Relaxed structures: CaGe

Biaxial strain was applied to CaGe in the (001) plane. Positive strain is tensile. The atoms and the rest of the lattice relaxed, so that the only stress is the imposed one.

CaGe (Cmcm), relaxed in PBEsol+D3 (GPAW):
{"group": "Cmcm", "cell": {"a": 4.468, "b": 10.663, "c": 3.957}, "sites": [["Ca", "4c", 0, 0.1377, 0.25], ["Ge", "4c", 0, 0.4235, 0.25]]}

CaGe (Cmcm), relaxed in r2SCAN+SOC (our DFT code):
{"group": "Cmcm", "cell": {"a": 4.556, "b": 10.772, "c": 4.014}, "sites": [["Ca", "4c", 0, 0.1361, 0.25], ["Ge", "4c", 0, 0.4244, 0.25]]}

CaGe (Cmcm), relaxed in OFR2 (VASP):
{"group": "Cmcm", "cell": {"a": 4.508, "b": 10.713, "c": 3.977}, "sites": [["Ca", "4c", 0, 0.1372, 0.25], ["Ge", "4c", 0, 0.4239, 0.25]]}

CaGe (Cmcm), relaxed in r2SCAN-L (VASP):
{"group": "Cmcm", "cell": {"a": 4.537, "b": 10.767, "c": 4.004}, "sites": [["Ca", "4c", 0, 0.1364, 0.25], ["Ge", "4c", 0, 0.4236, 0.25]]}

CaGe (Cmcm), relaxed in HSE06 (our DFT code):
{"group": "Cmcm", "cell": {"a": 4.582, "b": 10.784, "c": 4.029}, "sites": [["Ca", "4c", 0, 0.1359, 0.25], ["Ge", "4c", 0, 0.425, 0.25]]}

CaGe (Cmcm), relaxed in LDA (CP2K):
{"group": "Cmcm", "cell": {"a": 4.469, "b": 10.676, "c": 3.944}, "sites": [["Ca", "4c", 0, 0.1377, 0.25], ["Ge", "4c", 0, 0.4244, 0.25]]}

CaGe (Cmcm), -3% biaxial strain in the (001) plane, relaxed in r2SCAN (our DFT code):
{"group": "Cmcm", "cell": {"a": 4.419, "b": 10.45, "c": 4.076}, "sites": [["Ca", "4c", 0, 0.1361, 0.25], ["Ge", "4c", 0, 0.424, 0.25]]}

CaGe (Cmcm), -3% biaxial strain in the (001) plane, relaxed in PBEsol (our DFT code):
{"group": "Cmcm", "cell": {"a": 4.356, "b": 10.426, "c": 4.044}, "sites": [["Ca", "4c", 0, 0.1373, 0.25], ["Ge", "4c", 0, 0.4237, 0.25]]}

CaGe (Cmcm), -3% biaxial strain in the (001) plane, relaxed in HSE06 (our DFT code):
{"group": "Cmcm", "cell": {"a": 4.444, "b": 10.461, "c": 4.087}, "sites": [["Ca", "4c", 0, 0.1359, 0.25], ["Ge", "4c", 0, 0.4245, 0.25]]}

CaGe (Cmcm), -1.5% biaxial strain in the (001) plane, relaxed in r2SCAN (our DFT code):
{"group": "Cmcm", "cell": {"a": 4.487, "b": 10.612, "c": 4.044}, "sites": [["Ca", "4c", 0, 0.1361, 0.25], ["Ge", "4c", 0, 0.4242, 0.25]]}

CaGe (Cmcm), -1.5% biaxial strain in the (001) plane, relaxed in PBEsol (our DFT code):
{"group": "Cmcm", "cell": {"a": 4.423, "b": 10.587, "c": 4.01}, "sites": [["Ca", "4c", 0, 0.1373, 0.25], ["Ge", "4c", 0, 0.4239, 0.25]]}

CaGe (Cmcm), -1.5% biaxial strain in the (001) plane, relaxed in HSE06 (our DFT code):
{"group": "Cmcm", "cell": {"a": 4.513, "b": 10.623, "c": 4.056}, "sites": [["Ca", "4c", 0, 0.1359, 0.25], ["Ge", "4c", 0, 0.4247, 0.25]]}

CaGe (Cmcm), +1.5% biaxial strain in the (001) plane, relaxed in r2SCAN (our DFT code):
{"group": "Cmcm", "cell": {"a": 4.624, "b": 10.935, "c": 3.984}, "sites": [["Ca", "4c", 0, 0.1362, 0.25], ["Ge", "4c", 0, 0.4246, 0.25]]}

CaGe (Cmcm), +1.5% biaxial strain in the (001) plane, relaxed in PBEsol (our DFT code):
{"group": "Cmcm", "cell": {"a": 4.558, "b": 10.91, "c": 3.95}, "sites": [["Ca", "4c", 0, 0.1373, 0.25], ["Ge", "4c", 0, 0.4244, 0.25]]}

CaGe (Cmcm), +1.5% biaxial strain in the (001) plane, relaxed in HSE06 (our DFT code):
{"group": "Cmcm", "cell": {"a": 4.65, "b": 10.947, "c": 3.995}, "sites": [["Ca", "4c", 0, 0.136, 0.25], ["Ge", "4c", 0, 0.4251, 0.25]]}

CaGe (Cmcm), +3% biaxial strain in the (001) plane, relaxed in r2SCAN (our DFT code):
{"group": "Cmcm", "cell": {"a": 4.692, "b": 11.097, "c": 3.96}, "sites": [["Ca", "4c", 0, 0.1362, 0.25], ["Ge", "4c", 0, 0.425, 0.25]]}

CaGe (Cmcm), +3% biaxial strain in the (001) plane, relaxed in PBEsol (our DFT code):
{"group": "Cmcm", "cell": {"a": 4.625, "b": 11.071, "c": 3.923}, "sites": [["Ca", "4c", 0, 0.1372, 0.25], ["Ge", "4c", 0, 0.4246, 0.25]]}

CaGe (Cmcm), +3% biaxial strain in the (001) plane, relaxed in PBEsol+D3 (GPAW):
{"group": "Cmcm", "cell": {"a": 4.602, "b": 10.982, "c": 3.903}, "sites": [["Ca", "4c", 0, 0.1377, 0.25], ["Ge", "4c", 0, 0.424, 0.25]]}

CaGe (Cmcm), +3% biaxial strain in the (001) plane, relaxed in r2SCAN+SOC (our DFT code):
{"group": "Cmcm", "cell": {"a": 4.692, "b": 11.096, "c": 3.96}, "sites": [["Ca", "4c", 0, 0.1362, 0.25], ["Ge", "4c", 0, 0.425, 0.25]]}

CaGe (Cmcm), +3% biaxial strain in the (001) plane, relaxed in r2SCAN-L (VASP):
{"group": "Cmcm", "cell": {"a": 4.673, "b": 11.091, "c": 3.953}, "sites": [["Ca", "4c", 0, 0.1365, 0.25], ["Ge", "4c", 0, 0.4239, 0.25]]}

CaGe (Cmcm), +3% biaxial strain in the (001) plane, relaxed in HSE06 (our DFT code):
{"group": "Cmcm", "cell": {"a": 4.719, "b": 11.109, "c": 3.965}, "sites": [["Ca", "4c", 0, 0.1362, 0.25], ["Ge", "4c", 0, 0.4253, 0.25]]}

CaGe (Cmcm), +3% biaxial strain in the (001) plane, relaxed in LDA (CP2K):
{"group": "Cmcm", "cell": {"a": 4.604, "b": 10.996, "c": 3.889}, "sites": [["Ca", "4c", 0, 0.1377, 0.25], ["Ge", "4c", 0, 0.425, 0.25]]}

CaGe (Cmcm), +3% biaxial strain in the (001) plane, other dimensions held, relaxed in r2SCAN (our DFT code):
{"group": "Cmcm", "cell": {"a": 4.692, "b": 11.097, "c": 4.014}, "sites": [["Ca", "4c", 0, 0.1356, 0.25], ["Ge", "4c", 0, 0.4252, 0.25]]}

CaGe (Cmcm), +3% biaxial strain in the (001) plane, other dimensions held, relaxed in PBEsol (our DFT code):
{"group": "Cmcm", "cell": {"a": 4.625, "b": 11.071, "c": 3.979}, "sites": [["Ca", "4c", 0, 0.1367, 0.25], ["Ge", "4c", 0, 0.4249, 0.25]]}

CaGe (Cmcm), +3% biaxial strain in the (001) plane, other dimensions held, relaxed in HSE06 (our DFT code):
{"group": "Cmcm", "cell": {"a": 4.719, "b": 11.109, "c": 4.029}, "sites": [["Ca", "4c", 0, 0.1355, 0.25], ["Ge", "4c", 0, 0.4257, 0.25]]}
